Relaxed structures: Zr2S3Se

Hydrostatic pressure was applied to Zr2S3Se. The atoms and the lattice relaxed at each pressure.

Zr2S3Se (Fmm2), unstable to distortion according to a learned potential, relaxed in r2SCAN+D3(BJ):
{"group": "Fmm2", "cell": {"a": 6.156, "b": 9.292, "c": 7.847}, "sites": [["S", "4a", 0, 0, 0.6478], ["S", "8c", 0, 0.1663, 0.9989], ["Se", "4a", 0, 0, 0.3554], ["Zr", "8b", 0.25, 0.25, 0.2476]]}

Zr2S3Se (Fmm2), unstable to distortion according to a learned potential, relaxed in HSE06+D3(BJ):
{"group": "Fmm2", "cell": {"a": 6.07, "b": 9.23, "c": 7.664}, "sites": [["S", "4a", 0, 0, 0.6451], ["S", "8c", 0, 0.1624, 0.9989], ["Se", "4a", 0, 0, 0.3576], ["Zr", "8b", 0.25, 0.25, 0.2478]]}

Zr2S3Se (Fmm2), at 4 GPa, relaxed in rVV10:
{"group": "Fmm2", "cell": {"a": 6.173, "b": 9.175, "c": 7.959}, "sites": [["S", "4a", 0, 0, 0.6528], ["S", "8c", 0, 0.1659, 0.9987], ["Se", "4a", 0, 0, 0.3523], ["Zr", "8b", 0.25, 0.25, 0.2468]]}

Zr2S3Se (Fmm2), at 4 GPa, relaxed in r2SCAN+D3(BJ):
{"group": "Fmm2", "cell": {"a": 6.082, "b": 9.11, "c": 7.808}, "sites": [["S", "4a", 0, 0, 0.649], ["S", "8c", 0, 0.1648, 0.9988], ["Se", "4a", 0, 0, 0.3548], ["Zr", "8b", 0.25, 0.25, 0.2473]]}

Zr2S3Se (Fmm2), at 4 GPa, relaxed in HSE06+D3(BJ):
{"group": "Fmm2", "cell": {"a": 6.006, "b": 9.088, "c": 7.607}, "sites": [["S", "4a", 0, 0, 0.6457], ["S", "8c", 0, 0.1607, 0.9988], ["Se", "4a", 0, 0, 0.3575], ["Zr", "8b", 0.25, 0.25, 0.2477]]}

Zr2S3Se (Fmm2), at 8 GPa, relaxed in rVV10:
{"group": "Fmm2", "cell": {"a": 6.104, "b": 9.03, "c": 7.908}, "sites": [["S", "4a", 0, 0, 0.6532], ["S", "8c", 0, 0.1643, 0.9986], ["Se", "4a", 0, 0, 0.3524], ["Zr", "8b", 0.25, 0.25, 0.2466]]}

Zr2S3Se (Fmm2), at 8 GPa, relaxed in r2SCAN+D3(BJ):
{"group": "Fmm2", "cell": {"a": 6.022, "b": 8.96, "c": 7.77}, "sites": [["S", "4a", 0, 0, 0.6499], ["S", "8c", 0, 0.1635, 0.9987], ["Se", "4a", 0, 0, 0.3545], ["Zr", "8b", 0.25, 0.25, 0.2472]]}

Zr2S3Se (Fmm2), at 8 GPa, relaxed in HSE06+D3(BJ):
{"group": "Fmm2", "cell": {"a": 5.948, "b": 8.956, "c": 7.57}, "sites": [["S", "4a", 0, 0, 0.6465], ["S", "8c", 0, 0.1596, 0.9986], ["Se", "4a", 0, 0, 0.3573], ["Zr", "8b", 0.25, 0.25, 0.2475]]}

Zr2S3Se (Fmm2), at 12 GPa, relaxed in rVV10:
{"group": "Fmm2", "cell": {"a": 6.043, "b": 8.91, "c": 7.86}, "sites": [["S", "4a", 0, 0, 0.6534], ["S", "8c", 0, 0.1629, 0.9985], ["Se", "4a", 0, 0, 0.3526], ["Zr", "8b", 0.25, 0.25, 0.2465]]}

Zr2S3Se (Fmm2), at 12 GPa, relaxed in HSE06+D3(BJ):
{"group": "Fmm2", "cell": {"a": 5.897, "b": 8.832, "c": 7.54}, "sites": [["S", "4a", 0, 0, 0.6471], ["S", "8c", 0, 0.1587, 0.9985], ["Se", "4a", 0, 0, 0.3572], ["Zr", "8b", 0.25, 0.25, 0.2473]]}

Zr2S3Se (Fmm2), at 16 GPa, relaxed in rVV10:
{"group": "Fmm2", "cell": {"a": 5.988, "b": 8.807, "c": 7.815}, "sites": [["S", "4a", 0, 0, 0.6536], ["S", "8c", 0, 0.1617, 0.9984], ["Se", "4a", 0, 0, 0.3529], ["Zr", "8b", 0.25, 0.25, 0.2464]]}

Zr2S3Se (Fmm2), at 16 GPa, relaxed in r2SCAN+D3(BJ):
{"group": "Fmm2", "cell": {"a": 5.92, "b": 8.738, "c": 7.69}, "sites": [["S", "4a", 0, 0, 0.6509], ["S", "8c", 0, 0.1612, 0.9985], ["Se", "4a", 0, 0, 0.3545], ["Zr", "8b", 0.25, 0.25, 0.2469]]}

Zr2S3Se (Fmm2), at 16 GPa, relaxed in HSE06+D3(BJ):
{"group": "Fmm2", "cell": {"a": 5.849, "b": 8.708, "c": 7.523}, "sites": [["S", "4a", 0, 0, 0.648], ["S", "8c", 0, 0.1581, 0.9984], ["Se", "4a", 0, 0, 0.357], ["Zr", "8b", 0.25, 0.25, 0.2471]]}
